Relaxed structures: IrRhZnGa

In IrRhZnGa, every Rh atom was replaced by Co, Ru or Ag. Each began in the structure of IrRhZnGa, and the atoms and the lattice relaxed within its symmetry.

IrRhZnGa (F-43m), relaxed in PBEsol (VASP):
{"group": "F-43m", "cell": {"a": 5.982}, "sites": [["Ga", "4d", 0.25, 0.25, 0.75], ["Ir", "4b", 0, 0, 0.5], ["Rh", "4a", 0, 0, 0], ["Zn", "4c", 0.25, 0.25, 0.25]]}

IrRhZnGa (F-43m), relaxed in LDA (GPAW):
{"group": "F-43m", "cell": {"a": 5.935}, "sites": [["Ga", "4d", 0.25, 0.25, 0.75], ["Ir", "4b", 0, 0, 0.5], ["Rh", "4a", 0, 0, 0], ["Zn", "4c", 0.25, 0.25, 0.25]]}

IrRhZnGa (F-43m), relaxed in SCAN+rVV10 (VASP):
{"group": "F-43m", "cell": {"a": 5.947}, "sites": [["Ga", "4d", 0.25, 0.25, 0.75], ["Ir", "4b", 0, 0, 0.5], ["Rh", "4a", 0, 0, 0], ["Zn", "4c", 0.25, 0.25, 0.25]]}

IrRhZnGa (F-43m), relaxed in HSE06 (VASP):
{"group": "F-43m", "cell": {"a": 6.005}, "sites": [["Ga", "4d", 0.25, 0.25, 0.75], ["Ir", "4b", 0, 0, 0.5], ["Rh", "4a", 0, 0, 0], ["Zn", "4c", 0.25, 0.25, 0.25]]}

IrCoZnGa (F-43m), relaxed in LDA (GPAW):
{"group": "F-43m", "cell": {"a": 5.811}, "sites": [["Co", "4a", 0, 0, 0], ["Ga", "4d", 0.25, 0.25, 0.75], ["Ir", "4b", 0, 0, 0.5], ["Zn", "4c", 0.25, 0.25, 0.25]]}

IrCoZnGa (F-43m), relaxed in SCAN+rVV10 (VASP):
{"group": "F-43m", "cell": {"a": 5.818}, "sites": [["Co", "4a", 0, 0, 0], ["Ga", "4d", 0.25, 0.25, 0.75], ["Ir", "4b", 0, 0, 0.5], ["Zn", "4c", 0.25, 0.25, 0.25]]}

IrRuZnGa (F-43m), relaxed in LDA (GPAW):
{"group": "F-43m", "cell": {"a": 5.936}, "sites": [["Ga", "4d", 0.25, 0.25, 0.75], ["Ir", "4b", 0, 0, 0.5], ["Ru", "4a", 0, 0, 0], ["Zn", "4c", 0.25, 0.25, 0.25]]}

IrRuZnGa (F-43m), relaxed in SCAN+rVV10 (VASP):
{"group": "F-43m", "cell": {"a": 5.952}, "sites": [["Ga", "4d", 0.25, 0.25, 0.75], ["Ir", "4b", 0, 0, 0.5], ["Ru", "4a", 0, 0, 0], ["Zn", "4c", 0.25, 0.25, 0.25]]}

IrAgZnGa (F-43m), relaxed in LDA (GPAW):
{"group": "F-43m", "cell": {"a": 6.077}, "sites": [["Ag", "4a", 0, 0, 0], ["Ga", "4d", 0.25, 0.25, 0.75], ["Ir", "4b", 0, 0, 0.5], ["Zn", "4c", 0.25, 0.25, 0.25]]}

IrAgZnGa (F-43m), relaxed in r2SCAN (GPAW):
{"group": "F-43m", "cell": {"a": 6.169}, "sites": [["Ag", "4a", 0, 0, 0], ["Ga", "4d", 0.25, 0.25, 0.75], ["Ir", "4b", 0, 0, 0.5], ["Zn", "4c", 0.25, 0.25, 0.25]]}

IrAgZnGa (F-43m), relaxed in SCAN+rVV10 (VASP):
{"group": "F-43m", "cell": {"a": 6.111}, "sites": [["Ag", "4a", 0, 0, 0], ["Ga", "4d", 0.25, 0.25, 0.75], ["Ir", "4b", 0, 0, 0.5], ["Zn", "4c", 0.25, 0.25, 0.25]]}

IrAgZnGa (F-43m), relaxed in HSE06 (VASP):
{"group": "F-43m", "cell": {"a": 6.185}, "sites": [["Ag", "4a", 0, 0, 0], ["Ga", "4d", 0.25, 0.25, 0.75], ["Ir", "4b", 0, 0, 0.5], ["Zn", "4c", 0.25, 0.25, 0.25]]}

IrAgZnGa (F-43m), held on the lattice of IrRhZnGa, relaxed in PBEsol (VASP):
{"group": "F-43m", "cell": {"a": 5.982}, "sites": [["Ag", "4a", 0, 0, 0], ["Ga", "4d", 0.25, 0.25, 0.75], ["Ir", "4b", 0, 0, 0.5], ["Zn", "4c", 0.25, 0.25, 0.25]]}

IrAgZnGa (F-43m), held on the lattice of IrRhZnGa, relaxed in LDA (GPAW):
{"group": "F-43m", "cell": {"a": 5.935}, "sites": [["Ag", "4a", 0, 0, 0], ["Ga", "4d", 0.25, 0.25, 0.75], ["Ir", "4b", 0, 0, 0.5], ["Zn", "4c", 0.25, 0.25, 0.25]]}

IrAgZnGa (F-43m), held on the lattice of IrRhZnGa, relaxed in SCAN+rVV10 (VASP):
{"group": "F-43m", "cell": {"a": 5.947}, "sites": [["Ag", "4a", 0, 0, 0], ["Ga", "4d", 0.25, 0.25, 0.75], ["Ir", "4b", 0, 0, 0.5], ["Zn", "4c", 0.25, 0.25, 0.25]]}
